Tetragonal CoAg3Cu2 from first principles

The starting structure is that of Ag (Fm-3m), with 1/6 of the Ag replaced by Co and 1/3 of the Ag replaced by Cu in one ordered arrangement.

We optimised the atoms and lattice with plane-wave PBE in VASP, keeping the symmetry. We then ran SCAN (VASP) on the result. For comparison we relaxed it with the machine-learned potential PET-OMat-S.

Computing times, on virtual CPUs of a shared server
Method | k-points | One run
PBE (VASP) | 12×12×3 | 4.6 min on 2 CPUs
SCAN (VASP) | 12×12×3 | 9.9 min on 12 CPUs
PET-OMat-S | n/a | under 1 s on 1 CPU
One run is the wall time to compute the 6-atom cell from scratch, at fixed geometry with those k-points, plus any analysis of its bands, orbitals and charges, which differs between methods.

A machine-learned potential finds that this structure, once disturbed, distorts and gains at least 6 meV per atom. Bulk CoAg3Cu2 was computed with parallel spins. At its relaxed geometry under PBE, one antiparallel start ends about 175 meV per magnetic atom higher, and no other order was tried.

Property | Method and value
Formation energy (eV/atom) | PBE gives 0.164, PET-OMat-S gives 0.159
Spin moment per atom (μB) | PBE gives 0.26, SCAN gives 0.30
Volume per atom (Å³) | PBE gives 14.75, PET-OMat-S gives 14.66
Bulk modulus (GPa) | PET-OMat-S gives 113

It has no band gap in PBE, and the states at the Fermi level are mainly Co d.

At 0 K, PET-OMat-S finds it unstable, with imaginary vibration in a supercell of 24 atoms (down to 43i cm⁻¹). In PBE it is unstable against its elements.

The crystal is tetragonal (P4mm). Its primitive cell in JSON:
{"lattice_angstrom": [[2.8074, 0.0, 0.0], [0.0, 2.8074, 0.0], [0.0, 0.0, 11.2287]], "species": ["Co", "Cu", "Cu", "Ag", "Ag", "Ag"], "fractional": [[0.0, 0.0, 0.6978], [0.0, 0.0, 0.9693], [0.5, 0.5, 0.8319], [0.5, 0.5, 0.138], [0.0, 0.0, 0.3337], [0.5, 0.5, 0.5292]]}